Mg5LaAg4 (P4/mmm)

The starting structure is a calculated one from the Alexandria database (agm006040660).

Structure relaxed by r2SCAN in our DFT code. Relaxed separately: PBEsol (our DFT code) and the machine-learned potential PET-MAD-S 1.6.

Computing times, on virtual CPUs of a shared AMD EPYC server
Method | k-points | One run
r2SCAN (our DFT code) | 10×10×2 | 75 s on 1 CPU
r2SCAN (VASP) | 10×10×2 | not given
PBEsol (our DFT code) | 10×10×2 | 48 s on 1 CPU
OFR2 (VASP) | 10×10×2 | not given
r2SCAN+D3(BJ)+SOC (our DFT code) | 10×10×2 | 65 s on 2 CPUs
HISS (our DFT code) | 10×10×2 | 48 s on 8 CPUs
HSE06 (our DFT code) | 10×10×2 | 43 s on 8 CPUs
PET-MAD-S 1.6 | n/a | under 1 s on 1 CPU
One run is the wall time to compute the 10-atom cell from scratch, at fixed geometry with those k-points, plus any analysis of its bands, orbitals and charges, which differs between methods.

The density of states is a broadened average over interpolated bands, and can be 20% or more from the value at the Fermi level itself.

The crystal is tetragonal (P4/mmm). Its primitive cell in extended XYZ format, in Å:
10
Lattice="3.3098 0 0 0 3.3098 0 0 0 18.5879" pbc="T T T"
Mg 1.655 1.655 9.294
Mg 1.655 1.655 2.679
Mg 1.655 1.655 15.909
Mg 1.655 1.655 5.975
Mg 1.655 1.655 12.613
Ag 0 0 4.313
Ag 0 0 14.275
Ag 0 0 7.646
Ag 0 0 10.942
La 0 0 0

Property | r2SCAN | PBEsol | PET-MAD-S 1.6
Formation energy (eV/atom) | −0.182 | −0.209 | −0.198
Volume per atom (Å³) | 20.36 | 19.85 | 20.16
Bulk modulus (GPa) | n/a | 59 | 53
Density of states at E_F (states/eV per atom) | 0.47 | 0.48 | n/a
Shear modulus (GPa) | n/a | 29 | 26
Debye temperature from elasticity (K) | n/a | 274 | 262
Highest phonon at Γ (cm⁻¹) | n/a | 243 | 252

It has no band gap in r2SCAN. It has none in HISS or HSE06 either.

At 0 K, PBEsol finds no imaginary vibration at the zone centre, though PET-MAD-S 1.6 finds it unstable, with imaginary vibration in a supercell of 40 atoms (down to 57i cm⁻¹).